Relaxed structures: AuIn2

The amount of Ru in AuIn2 was varied, by putting it in place of one In atom in cells of 24, 12 and 6 atoms. In each cell the atoms and the lattice relaxed.

AuIn2 (Fm-3m), relaxed in optB88-vdW (VASP):
{"group": "Fm-3m", "cell": {"a": 6.697}, "sites": [["Au", "4a", 0, 0, 0], ["In", "8c", 0.25, 0.25, 0.25]]}

Ru substituting for In in AuIn2 (Fm-3m), 6.25% Ru, relaxed in r2SCAN (our DFT code):
{"group": "F-43m", "cell": {"a": 13.027}, "sites": [["Au", "16e", 0.1241, 0.1241, 0.6241], ["Au", "16e", 0.1251, 0.1251, 0.1251], ["In", "4b", 0, 0, 0.5], ["In", "4c", 0.25, 0.25, 0.25], ["In", "4d", 0.25, 0.25, 0.75], ["In", "24f", 0, 0, 0.2392], ["In", "24g", 0.0007, 0.25, 0.75], ["Ru", "4a", 0, 0, 0]]}

Ru substituting for In in AuIn2 (Fm-3m), 6.25% Ru, relaxed in PBEsol (our DFT code):
{"group": "F-43m", "cell": {"a": 12.958}, "sites": [["Au", "16e", 0.124, 0.124, 0.624], ["Au", "16e", 0.1248, 0.1248, 0.1248], ["In", "4b", 0, 0, 0.5], ["In", "4c", 0.25, 0.25, 0.25], ["In", "4d", 0.25, 0.25, 0.75], ["In", "24f", 0, 0, 0.2393], ["In", "24g", 0.0006, 0.25, 0.75], ["Ru", "4a", 0, 0, 0]]}

Ru substituting for In in AuIn2 (Fm-3m), 6.25% Ru, relaxed in r2SCAN+rVV10 (our DFT code):
{"group": "F-43m", "cell": {"a": 12.951}, "sites": [["Au", "16e", 0.1241, 0.1241, 0.6241], ["Au", "16e", 0.125, 0.125, 0.125], ["In", "4b", 0, 0, 0.5], ["In", "4c", 0.25, 0.25, 0.25], ["In", "4d", 0.25, 0.25, 0.75], ["In", "24f", 0, 0, 0.2397], ["In", "24g", 0.0006, 0.25, 0.75], ["Ru", "4a", 0, 0, 0]]}

Ru substituting for In in AuIn2 (Fm-3m), 6.25% Ru, relaxed in HSE06 (our DFT code):
{"group": "F-43m", "cell": {"a": 13.041}, "sites": [["Au", "16e", 0.1241, 0.1241, 0.6241], ["Au", "16e", 0.1255, 0.1255, 0.1255], ["In", "4b", 0, 0, 0.5], ["In", "4c", 0.25, 0.25, 0.25], ["In", "4d", 0.25, 0.25, 0.75], ["In", "24f", 0, 0, 0.2374], ["In", "24g", 0.0009, 0.25, 0.75], ["Ru", "4a", 0, 0, 0]]}

Ru substituting for In in AuIn2 (Fm-3m), 12.5% Ru, spin-polarized, relaxed in r2SCAN (our DFT code):
{"group": "P-43m", "cell": {"a": 6.484}, "sites": [["Au", "4e", 0.2446, 0.2446, 0.2446], ["In", "1b", 0.5, 0.5, 0.5], ["In", "3c", 0, 0.5, 0.5], ["In", "3d", 0, 0, 0.5], ["Ru", "1a", 0, 0, 0]]}

Ru substituting for In in AuIn2 (Fm-3m), 12.5% Ru, spin-polarized, relaxed in PBEsol (our DFT code):
{"group": "P-43m", "cell": {"a": 6.436}, "sites": [["Au", "4e", 0.2446, 0.2446, 0.2446], ["In", "1b", 0.5, 0.5, 0.5], ["In", "3c", 0, 0.5, 0.5], ["In", "3d", 0, 0, 0.5], ["Ru", "1a", 0, 0, 0]]}

Ru substituting for In in AuIn2 (Fm-3m), 12.5% Ru, spin-polarized, relaxed in r2SCAN+rVV10 (our DFT code):
{"group": "P-43m", "cell": {"a": 6.446}, "sites": [["Au", "4e", 0.245, 0.245, 0.245], ["In", "1b", 0.5, 0.5, 0.5], ["In", "3c", 0, 0.5, 0.5], ["In", "3d", 0, 0, 0.5], ["Ru", "1a", 0, 0, 0]]}

Ru substituting for In in AuIn2 (Fm-3m), 12.5% Ru, spin-polarized, relaxed in HSE06 (our DFT code):
{"group": "P-43m", "cell": {"a": 6.497}, "sites": [["Au", "4e", 0.2446, 0.2446, 0.2446], ["In", "1b", 0.5, 0.5, 0.5], ["In", "3c", 0, 0.5, 0.5], ["In", "3d", 0, 0, 0.5], ["Ru", "1a", 0, 0, 0]]}

Ru substituting for In in AuIn2 (Fm-3m), 25% Ru, relaxed in r2SCAN (our DFT code):
6
Lattice="3.0902 0 3.0902 3.0902 0 -3.0902 0 6.7754 0" pbc="T T T"
In 1.545 1.694 -1.545
In 1.545 5.082 -1.545
Au 0 0.036 0
Au 3.09 3.352 0
Ru 1.545 1.694 1.545
In 1.545 5.082 1.545

Ru substituting for In in AuIn2 (Fm-3m), 25% Ru, relaxed in PBEsol (our DFT code):
6
Lattice="3.0702 0 3.0702 3.0702 0 -3.0702 0 6.7388 0" pbc="T T T"
In 1.535 1.685 -1.535
In 1.535 5.054 -1.535
Au 0 0.037 0
Au 3.07 3.332 0
Ru 1.535 1.685 1.535
In 1.535 5.054 1.535

Ru substituting for In in AuIn2 (Fm-3m), 25% Ru, relaxed in optB88-vdW (VASP):
6
Lattice="3.1089 0 3.1089 3.1089 0 -3.1089 0 6.9123 0" pbc="T T T"
In 1.554 1.728 -1.554
In 1.554 5.184 -1.554
Au 0 0.043 0
Au 3.109 3.413 0
Ru 1.554 1.728 1.554
In 1.554 5.184 1.554

Ru substituting for In in AuIn2 (Fm-3m), 25% Ru, relaxed in r2SCAN+rVV10 (our DFT code):
6
Lattice="3.075 0 3.075 3.075 0 -3.075 0 6.742 0" pbc="T T T"
In 1.538 1.686 -1.538
In 1.538 5.057 -1.538
Au 0 0.034 0
Au 3.075 3.337 0
Ru 1.538 1.686 1.538
In 1.538 5.057 1.538

Ru substituting for In in AuIn2 (Fm-3m), 25% Ru, relaxed in HSE06 (our DFT code):
6
Lattice="3.0692 0 3.0692 3.0692 0 -3.0692 0 6.8567 0" pbc="T T T"
In 1.535 1.714 -1.535
In 1.535 5.143 -1.535
Au 0 0.037 0
Au 3.069 3.391 0
Ru 1.535 1.714 1.535
In 1.535 5.143 1.535
